Computed properties of Ba3La6CoCu2 (P-31m)

Ba3La6CoCu2 was modelled from BaLa2Co (P-3m1) by replacing 66.7% of the Co by Cu in an ordered pattern.

Structure relaxed by PBEsol in a DFT program. Relaxed separately: the hybrid HISS, the machine-learned potential PET-OMat-S and r2SCAN.

Computing times, on virtual CPUs of a shared AMD EPYC server
Method | k-points | One run
PBEsol | 6×6×4 | 94 s on 1 CPU
r2SCAN | 6×6×4 | 98 s on 1 CPU
HISS | 6×6×4 | 1.7 min on 16 CPUs
PET-OMat-S | n/a | under 1 s on 1 CPU
PBEsol+DMFT (w2dynamics) | 6×6×4 | not given
One run is the wall time to compute the 12-atom cell from scratch, at fixed geometry with those k-points, plus any analysis of its bands, orbitals and charges, which differs between methods. DMFT's k-points and times are for primitive cells, which can have fewer atoms, and one run covers its bands and all the iterations of its loop.

The properties listed below are for a state with no moment on Co. HISS tends to make a metal's bands too wide and its moments too large, so a GGA is often nearer to measurement. HISS is a doubly range-separated hybrid on PBE, with exact exchange only at middle range. The density of states is a broadened average over interpolated bands, and can be 20% or more from the value at the Fermi level itself.

Method | Formation energy (eV/atom) | Volume per atom (Å³) | Density of states within 0.4 eV of E_F (states/eV per atom)
PBEsol | 0.066 | 36.04 | 1.54
HISS | n/a | 41.12 | 1.38
PET-OMat-S | 0.023 | 39.05 | n/a
r2SCAN | 0.067 | 39.04 | 1.52

It has no band gap in PBEsol. It has none in HISS either. Dynamical mean-field theory (PBEsol+DMFT in w2dynamics; U = 7.3 eV and J = 0.88 eV on Co d; no 4f states) describes the paramagnet at 600 K. Such results depend on U and J. The paramagnet is a Fermi liquid. It has a mass enhancement of 1.0 and no large unscreened d moment.

At 0 K, PBEsol finds it unstable, with imaginary vibration at the zone centre (down to 40i cm⁻¹). In PBEsol it is unstable against its elements.

The crystal is trigonal, P-31m (No. 162), with a = 7.248 Å, c = 9.505 Å. Its sites are Cu 2d (1/3, 2/3, 1/2); Co 1b (0, 0, 1/2); Ba 2c (1/3, 2/3, 0), 1a (0, 0, 0); La 6k (0, 0.3140, 0.344).